Tetragonal TmNi10Si2 from first principles

The starting structure is Materials Project mp-542391.

VASP relaxed the atoms and the lattice in PBE, with PBE PAW potentials (Si, Ni_pv, Tm_3), a 520 eV cutoff, Gaussian smearing of 0.1 eV and 3×3×6 k-points along the computed cell's own vectors. The spins are collinear and spin–orbit coupling is left out, so no moment has an orbital part. An atom's moment is the part within a sphere round it, so the atoms' moments needn't add up to the cell's.

Computing times, on virtual CPUs of a shared server
Method | k-points | Work | Runs | Total CPU time
PBE (VASP) | 3×3×6 | 1 cell of 26 atoms, relaxed | 2 | 84 min
A total includes any relaxation, mostly from another method's geometry, and further runs for band edges, spin states, other properties or references, whose cells and meshes can differ.

The 4f electrons of Tm are frozen in the core, as in Tm³⁺, so no computed moment includes theirs. By Hund's rules the free ion has 7 μB, from spin and orbit together, and a crystal's field can lower that. The PBE formation energy is against the pure elements, each relaxed by the same method, and has no fitted corrections. In a test on known compounds, such values lay typically 0.05 eV per atom from measured enthalpies, and over 0.18 in one case of ten. It doesn't show whether the crystal is stable against other compounds.

Net spin moment of the 26-atom cell, without the 4f electrons of Tm: PBE gives 0.01 μB
Formation energy: PBE gives −0.448 eV/atom
Volume: PBE gives 11.85 Å³ per atom

In PBE the state given has no atom with a moment of 0.1 μB or more, and no gap or one of under 0.1 eV. Its spins started with sizes of 1.5 μB on Ni. The crystal was relaxed from a start with parallel spins. No antiparallel start was tried, and one might keep its moments. The relaxation kept the symmetry of the atoms and their starting spins. Any distortions of under 0.02 Å were then averaged out.

The crystal is tetragonal (P4/nmm). Its 26-atom cell in extended XYZ format, in Å:
26
Lattice="8.1348 0 0 0 8.1348 0 0 0 4.656" pbc="T T T"
Si 6.101 6.101 2.328
Si 2.034 6.101 2.328
Si 6.101 2.034 2.328
Si 2.034 2.034 2.328
Ni 6.101 2.034 0
Ni 6.101 6.101 0
Ni 2.034 2.034 0
Ni 2.034 6.101 0
Ni 2.867 4.067 1.115
Ni 0 1.2 1.115
Ni 0 6.934 1.115
Ni 5.268 4.067 1.115
Ni 1.2 0 3.541
Ni 6.934 0 3.541
Ni 4.067 2.867 3.541
Ni 4.067 5.268 3.541
Ni 6.33 4.067 3.395
Ni 0 5.872 3.395
Ni 0 2.262 3.395
Ni 1.805 4.067 3.395
Ni 5.872 0 1.261
Ni 2.262 0 1.261
Ni 4.067 6.33 1.261
Ni 4.067 1.805 1.261
Tm 0 4.067 1.029
Tm 4.067 0 3.627

Spin moments in μB, without the 4f electrons of Tm, in the same order of atoms:
PBE: 0.00 0.00 0.00 0.00 0.00 0.00 0.00 0.00 0.00 0.00 0.00 0.00 0.00 0.00 0.00 0.00 0.00 0.00 0.00 0.00 0.00 0.00 0.00 0.00 0.00 0.00

The measured lattice constant a is 8.168 Å (Kockelmann et al., 2002), while PBE gives 8.135 Å. The measured lattice constant c is 4.6538 Å (Kockelmann et al., 2002), while PBE gives 4.656 Å.